Relaxed structures: HfMoN2

Films of HfMoN2 with (11-20) faces were cut to different thicknesses. Each has the bulk's composition, and bare surfaces. The in-plane lattice was held at the bulk's, and all atoms relaxed.

The (11-20) surface of HfMoN2 (P-6m2), 7.3 Å film, relaxed in PBE (Quantum ESPRESSO):
16
Lattice="4.439 0 0 0 6.301 0 0 0 18.4525" pbc="T T F"
N 0.255 5.148 6.164
Hf 2.475 5.271 6.291
N 2.475 0.856 6.996
Mo 0.255 0.715 7.203
N 2.475 4.285 8.056
Mo 0.255 4.381 8.199
Hf 2.475 2.22 8.545
N 0.255 2.327 8.53
Hf 2.475 5.371 9.907
N 0.255 5.477 9.922
Mo 0.255 1.231 10.253
N 2.475 1.134 10.397
Mo 0.255 3.866 11.249
N 2.475 4.007 11.457
Hf 2.475 2.12 12.162
N 0.255 1.998 12.289
